Relaxed structures: Ba3V2O8

In Ba3V2O8, one V atom in 4 was replaced by Al or Cr. All runs used one cell of 26 atoms, in which the atoms and the lattice relaxed.

Al substituting for V in Ba3V2O8 (R-3m), 1 in 4, spin-polarized, relaxed in r2SCAN (VASP):
26
Lattice="2.928 5.0343 -0.0018 -5.8833 0.0157 -0.0155 2.9842 -1.7154 14.0451" pbc="T T T"
Ba -5.743 0.105 0.003
O -0.295 3.059 0.011
O -3.292 1.638 0.076
Al 0.161 3.487 1.654
O 1.495 4.492 2.019
O -1.41 4.12 2.065
O 0.338 1.874 2.403
Ba -2.775 1.713 2.627
Ba 0.041 -0.078 4.247
O 1.366 2.481 4.74
O -2.959 -0.108 4.814
O -1.449 2.522 4.976
V 0.006 3.322 5.414
O 0.179 0.003 6.88
Ba 2.803 1.588 7.002
O 0.212 3.377 7.102
V 0.005 -0.035 8.57
O -1.421 0.8 9.067
O 2.909 3.367 9.119
O 1.393 0.754 9.226
Ba -0.044 3.321 9.696
Ba 2.907 1.647 11.362
O -1.428 -0.775 11.756
O 0.048 1.622 11.923
O 1.365 -0.893 11.98
V -0.044 -0.017 12.444

Al substituting for V in Ba3V2O8 (R-3m), 1 in 4, spin-polarized, relaxed in PBEsol (Quantum ESPRESSO):
26
Lattice="2.8788 5.0034 0.0016 -5.7726 0.0086 -0.0004 2.8898 -1.6698 14.0946" pbc="T T T"
Ba -5.639 0.139 0.005
O -3.077 1.488 0.1
Al 0.038 3.39 1.583
O 1.486 4.252 2.027
O -1.381 4.209 2.217
O 0.075 1.777 2.295
Ba -2.841 1.717 2.686
Ba -0.008 -0.004 4.293
O -2.918 -0.064 4.827
O 1.358 2.509 4.846
O -1.446 2.522 5.008
V -0.013 3.344 5.464
O 0.155 0.117 6.922
Ba 2.757 1.575 7.035
O 0.141 3.458 7.155
V 0.001 0.005 8.61
O -1.419 0.813 9.147
O 2.866 3.369 9.128
O 1.376 0.793 9.277
Ba -0.026 3.322 9.744
Ba 2.879 1.658 11.391
O -1.391 -0.793 11.836
O 1.397 -0.836 11.969
O -0.001 1.628 12.023
V -0.014 -0.02 12.511
O 2.647 1.396 13.978

Cr substituting for V in Ba3V2O8 (R-3m), 1 in 4, spin-polarized, relaxed in r2SCAN (VASP):
26
Lattice="2.89 5.0056 0 -5.78 0 0 2.89 -1.6685 14.2496" pbc="T T T"
Ba 0 0 0.002
O -2.89 1.669 0.124
Cr 0 3.337 1.572
O 0 1.724 2.161
O -1.397 4.144 2.161
O 1.397 4.144 2.161
Ba -2.89 1.669 2.734
Ba 0 0 4.387
O -2.89 -0.051 4.966
O -1.401 2.528 4.966
O 1.401 2.528 4.966
V 0 3.337 5.547
O 0 0 6.999
Ba -2.89 1.669 7.122
O 0 3.337 7.252
V 0 0 8.703
O -1.401 0.809 9.286
O 1.401 0.809 9.286
O 2.89 3.388 9.286
Ba 0 3.337 9.864
Ba 2.89 1.669 11.506
O -1.402 -0.809 12.09
O 1.402 -0.809 12.09
O 0 1.619 12.09
V 0 0 12.671
O 2.89 1.669 14.126

Cr substituting for V in Ba3V2O8 (R-3m), 1 in 4, spin-polarized, relaxed in PBEsol (Quantum ESPRESSO):
26
Lattice="2.8671 4.966 0 -5.7342 0 0 2.8671 -1.6553 14.1896" pbc="T T T"
Ba 0 0 0.003
O -2.867 1.655 0.123
Cr 0 3.311 1.566
O 0 1.709 2.155
O -1.387 4.111 2.155
O 1.387 4.111 2.155
Ba -2.867 1.655 2.72
Ba 0 0 4.369
O -2.867 -0.041 4.939
O -1.398 2.503 4.939
O 1.398 2.503 4.939
V 0 3.311 5.521
O 0 0 6.969
Ba -2.867 1.655 7.092
O 0 3.311 7.222
V 0 0 8.67
O -1.398 0.807 9.253
O 1.398 0.807 9.253
O 2.867 3.352 9.253
Ba 0 3.311 9.819
Ba 2.867 1.655 11.464
O -1.399 -0.808 12.034
O 1.399 -0.808 12.034
O 0 1.616 12.034
V 0 0 12.614
O 2.867 1.655 14.075
